NaBiO2 (C2/m)

NaBiO2 was modelled from AgBiO2 (P4mm; itself made from SnO by substitution) by replacing Ag by Li, then replacing Li by Na, then relaxing it anew from a structure of space group C2/m.

Structure relaxed by PBE in our DFT code. Also run on that structure: the hybrid HSE06@PBE (GPAW). Relaxed separately: the machine-learned potential MACE-MPA-0.

Computing times, on virtual CPUs of a shared Intel Xeon (Granite Rapids) server
Method | k-points | One run
PBE (our DFT code) | 7×7×4 | 64 s on 1 CPU
r2SCAN (VASP) | 7×7×4 | not given
HSE06@PBE (GPAW) | 4×4×2 | not given
MACE-MPA-0 | n/a | under 1 s on 1 CPU
One run is the wall time to compute the 8-atom cell from scratch, at fixed geometry with those k-points, plus any analysis of its bands, orbitals and charges, which differs between methods.

An atom moved by 1.1 Å as the cell relaxed, so its bonds may not be those that it was built with. The cell's proportions changed by 27% as it relaxed. A machine-learned potential finds that this structure, once disturbed, distorts and gains at least 91 meV per atom. Spin-orbit coupling is left out of the properties listed below, though the crystal holds Bi.

The crystal is monoclinic (C2/m). Its primitive cell in POSCAR format:
NaBiO2
1.0
6.4849 -1.7261 0.7604
6.4849 1.7261 0.7604
-0.1911 0 6.4363
O Na Bi
4 2 2
Direct
0.6722 0.6722 0.6017
0.3278 0.3278 0.3983
0.102 0.102 0.2552
0.898 0.898 0.7448
0 0 0
0.5 0.5 0.5
0.2818 0.2818 0.7257
0.7182 0.7182 0.2743

At 0 K, PBE finds it unstable, with imaginary vibration at the zone centre (down to 58i cm⁻¹).

Property | PBE | HSE06@PBE | MACE-MPA-0
Band gap (eV) | 1.58 | 2.52 | n/a
Formation energy (eV/atom) | −1.243 | n/a | −1.409
Volume per atom (Å³) | 18.07 | n/a | 17.93
Harmonic-mean electron mass (m_e) | 0.514 | n/a | n/a

In PBE the gap is indirect; the valence edge is mainly O p; the conduction edge is mainly Bi p and Na s. Local-orbital LDA in the program CP2K disagrees on the volume per atom, giving 16.30 Å³.

A sample of this composition has been made, with a cell that fits C2/c (Keller et al., 2008).